Relaxed structures: LaCuNb2O7Br

In LaCuNb2O7Br, every Cu atom was replaced by Fe, Co or Ni. Each began in the structure of LaCuNb2O7Br, and the atoms and the lattice relaxed within its symmetry.

LaCuNb2O7Br (P4/mmm), unstable to distortion according to a learned potential, relaxed in r2SCAN (VASP):
{"group": "P4/mmm", "cell": {"a": 3.889, "c": 11.712}, "sites": [["Br", "1b", 0, 0, 0.5], ["Cu", "1d", 0.5, 0.5, 0.5], ["La", "1a", 0, 0, 0], ["Nb", "2h", 0.5, 0.5, 0.1919], ["O", "1c", 0.5, 0.5, 0], ["O", "2h", 0.5, 0.5, 0.3437], ["O", "4i", 0, 0.5, 0.1552]]}

LaCuNb2O7Br (P4/mmm), unstable to distortion according to a learned potential, relaxed in PBEsol (VASP):
{"group": "P4/mmm", "cell": {"a": 3.874, "c": 11.639}, "sites": [["Br", "1b", 0, 0, 0.5], ["Cu", "1d", 0.5, 0.5, 0.5], ["La", "1a", 0, 0, 0], ["Nb", "2h", 0.5, 0.5, 0.1905], ["O", "1c", 0.5, 0.5, 0], ["O", "2h", 0.5, 0.5, 0.3435], ["O", "4i", 0, 0.5, 0.1539]]}

LaFeNb2O7Br (P4/mmm), spin-polarized, unstable to distortion according to a learned potential, relaxed in PBEsol (VASP):
{"group": "P4/mmm", "cell": {"a": 3.886, "c": 11.744}, "sites": [["Br", "1b", 0, 0, 0.5], ["Fe", "1d", 0.5, 0.5, 0.5], ["La", "1a", 0, 0, 0], ["Nb", "2h", 0.5, 0.5, 0.1866], ["O", "1c", 0.5, 0.5, 0], ["O", "2h", 0.5, 0.5, 0.3403], ["O", "4i", 0, 0.5, 0.1521]]}

LaCoNb2O7Br (P4/mmm), spin-polarized, unstable to distortion according to a learned potential, relaxed in PBEsol (VASP):
{"group": "P4/mmm", "cell": {"a": 3.871, "c": 11.712}, "sites": [["Br", "1b", 0, 0, 0.5], ["Co", "1d", 0.5, 0.5, 0.5], ["La", "1a", 0, 0, 0], ["Nb", "2h", 0.5, 0.5, 0.1895], ["O", "1c", 0.5, 0.5, 0], ["O", "2h", 0.5, 0.5, 0.3425], ["O", "4i", 0, 0.5, 0.1535]]}

LaNiNb2O7Br (P4/mmm), unstable to distortion according to a learned potential, relaxed in PBEsol (VASP):
{"group": "P4/mmm", "cell": {"a": 3.847, "c": 11.634}, "sites": [["Br", "1b", 0, 0, 0.5], ["La", "1a", 0, 0, 0], ["Nb", "2h", 0.5, 0.5, 0.1926], ["Ni", "1d", 0.5, 0.5, 0.5], ["O", "1c", 0.5, 0.5, 0], ["O", "2h", 0.5, 0.5, 0.3461], ["O", "4i", 0, 0.5, 0.155]]}
